Relaxed structures: Si3N4

Biaxial strain was applied to Si3N4 in the (0001) plane. Positive strain is tensile. The atoms and the rest of the lattice relaxed, so that the only stress is the imposed one.

Si3N4 (P31c), -2.4% biaxial strain in the (0001) plane, relaxed in PBE (VASP):
{"group": "P31c", "cell": {"a": 7.622, "c": 5.741}, "sites": [["N", "2a", 0, 0, 0.0107], ["N", "2b", "1/3", "2/3", 0.3621], ["N", "6c", 0.0013, 0.318, 0.7634], ["N", "6c", 0.0458, 0.6556, 0.0321], ["Si", "6c", 0.0798, 0.5714, 0.3029], ["Si", "6c", 0.0832, 0.2544, 0.012]]}

Si3N4 (P31c), -1.2% biaxial strain in the (0001) plane, relaxed in PBE (VASP):
{"group": "P31c", "cell": {"a": 7.716, "c": 5.699}, "sites": [["N", "2a", 0, 0, 0.0108], ["N", "2b", "1/3", "2/3", 0.3606], ["N", "6c", 0.0015, 0.3178, 0.2644], ["N", "6c", 0.0455, 0.6555, 0.0314], ["Si", "6c", 0.0812, 0.5708, 0.3032], ["Si", "6c", 0.0848, 0.2538, 0.0118]]}

Si3N4 (P31c), +1.2% biaxial strain in the (0001) plane, relaxed in PBE (VASP):
{"group": "P31c", "cell": {"a": 7.903, "c": 5.625}, "sites": [["N", "2a", 0, 0, 0.0112], ["N", "2b", "1/3", "2/3", 0.3571], ["N", "6c", 0.0071, 0.3198, 0.2669], ["N", "6c", 0.0454, 0.6553, 0.0298], ["Si", "6c", 0.0836, 0.5699, 0.3035], ["Si", "6c", 0.0875, 0.2531, 0.0116]]}

Si3N4 (P31c), +2.4% biaxial strain in the (0001) plane, relaxed in PBE (VASP):
{"group": "P31c", "cell": {"a": 7.997, "c": 5.591}, "sites": [["N", "2a", 0, 0, 0.0111], ["N", "2b", "1/3", "2/3", 0.3563], ["N", "6c", 0.0095, 0.3208, 0.268], ["N", "6c", 0.0458, 0.6553, 0.0289], ["Si", "6c", 0.0848, 0.5696, 0.3038], ["Si", "6c", 0.0885, 0.253, 0.0114]]}

Si3N4 (P31c), +2.4% biaxial strain in the (0001) plane, other dimensions held, relaxed in PBE (VASP):
{"group": "P31c", "cell": {"a": 7.997, "c": 5.66}, "sites": [["N", "2a", 0, 0, 0.0121], ["N", "2b", "1/3", "2/3", 0.3534], ["N", "6c", 0.0095, 0.3204, 0.2688], ["N", "6c", 0.0455, 0.6549, 0.0289], ["Si", "6c", 0.0842, 0.5697, 0.3028], ["Si", "6c", 0.0879, 0.253, 0.0123]]}
